Relaxed structures: Mg3ZnTe4

Biaxial strain was applied to Mg3ZnTe4 in the (111) plane. Positive strain is tensile. The atoms and the rest of the lattice relaxed, so that the only stress is the imposed one.

Mg3ZnTe4 (P-43m), relaxed in TPSS (VASP):
{"group": "P-43m", "cell": {"a": 6.407}, "sites": [["Mg", "3c", 0, 0.5, 0.5], ["Te", "4e", 0.2424, 0.2424, 0.2424], ["Zn", "1a", 0, 0, 0]]}

Mg3ZnTe4 (P-43m), -2% biaxial strain in the (111) plane, relaxed in PBE (VASP):
{"group": "R3m", "cell": {"a": 8.91, "c": 11.303}, "sites": [["Mg", "9b", 0.0016, 0.5008, 0.0028], ["Te", "3a", 0, 0, 0.2391], ["Te", "9b", 0.1708, 0.3416, 0.5842], ["Zn", "3a", 0, 0, 0.9999]]}

Mg3ZnTe4 (P-43m), -2% biaxial strain in the (111) plane, relaxed in TPSS (VASP):
{"group": "R3m", "cell": {"a": 8.88, "c": 11.272}, "sites": [["Mg", "9b", 0.0019, 0.5009, 0.003], ["Te", "3a", 0, 0, 0.2382], ["Te", "9b", 0.171, 0.342, 0.5844], ["Zn", "3a", 0, 0, 0.9996]]}

Mg3ZnTe4 (P-43m), -1% biaxial strain in the (111) plane, relaxed in PBE (VASP):
{"group": "R3m", "cell": {"a": 9.001, "c": 11.218}, "sites": [["Mg", "9b", 0.0007, 0.5004, 0.0014], ["Te", "3a", 0, 0, 0.241], ["Te", "9b", 0.1712, 0.3423, 0.585], ["Zn", "3a", 0, 0, 0]]}

Mg3ZnTe4 (P-43m), -1% biaxial strain in the (111) plane, relaxed in TPSS (VASP):
{"group": "R3m", "cell": {"a": 8.971, "c": 11.184}, "sites": [["Mg", "9b", 0.0008, 0.5004, 0.0015], ["Te", "3a", 0, 0, 0.2404], ["Te", "9b", 0.1714, 0.3429, 0.5851], ["Zn", "3a", 0, 0, 0.9999]]}

Mg3ZnTe4 (P-43m), +1% biaxial strain in the (111) plane, relaxed in PBE (VASP):
{"group": "R3m", "cell": {"a": 9.183, "c": 11.051}, "sites": [["Mg", "9b", 0.167, 0.3339, 0.332], ["Te", "3a", 0, 0, 0.2446], ["Te", "9b", 0.1717, 0.3434, 0.5865], ["Zn", "3a", 0, 0, 0.9999]]}

Mg3ZnTe4 (P-43m), +1% biaxial strain in the (111) plane, relaxed in TPSS (VASP):
{"group": "R3m", "cell": {"a": 9.152, "c": 11.012}, "sites": [["Mg", "9b", 0.167, 0.334, 0.3319], ["Te", "3a", 0, 0, 0.2442], ["Te", "9b", 0.172, 0.344, 0.5867], ["Zn", "3a", 0, 0, 0.9999]]}

Mg3ZnTe4 (P-43m), +2% biaxial strain in the (111) plane, relaxed in PBE (VASP):
{"group": "R3m", "cell": {"a": 9.274, "c": 10.97}, "sites": [["Mg", "9b", 0.1672, 0.3344, 0.3308], ["Te", "3a", 0, 0, 0.2462], ["Te", "9b", 0.1719, 0.3437, 0.5873], ["Zn", "3a", 0, 0, 0.9998]]}

Mg3ZnTe4 (P-43m), +2% biaxial strain in the (111) plane, relaxed in TPSS (VASP):
{"group": "R3m", "cell": {"a": 9.243, "c": 10.928}, "sites": [["Mg", "9b", 0.1673, 0.3345, 0.3306], ["Te", "3a", 0, 0, 0.246], ["Te", "9b", 0.1722, 0.3444, 0.5875], ["Zn", "3a", 0, 0, 0.9998]]}

Mg3ZnTe4 (P-43m), +2% biaxial strain in the (111) plane, other dimensions held, relaxed in PBE (VASP):
{"group": "R3m", "cell": {"a": 9.274, "c": 11.135}, "sites": [["Mg", "9b", 0.167, 0.3339, 0.332], ["Te", "3a", 0, 0, 0.2446], ["Te", "9b", 0.1717, 0.3434, 0.5865], ["Zn", "3a", 0, 0, 0.9999]]}

Mg3ZnTe4 (P-43m), +2% biaxial strain in the (111) plane, other dimensions held, relaxed in TPSS (VASP):
{"group": "R3m", "cell": {"a": 9.243, "c": 11.098}, "sites": [["Mg", "9b", 0.167, 0.334, 0.3319], ["Te", "3a", 0, 0, 0.2442], ["Te", "9b", 0.172, 0.344, 0.5867], ["Zn", "3a", 0, 0, 0.9999]]}
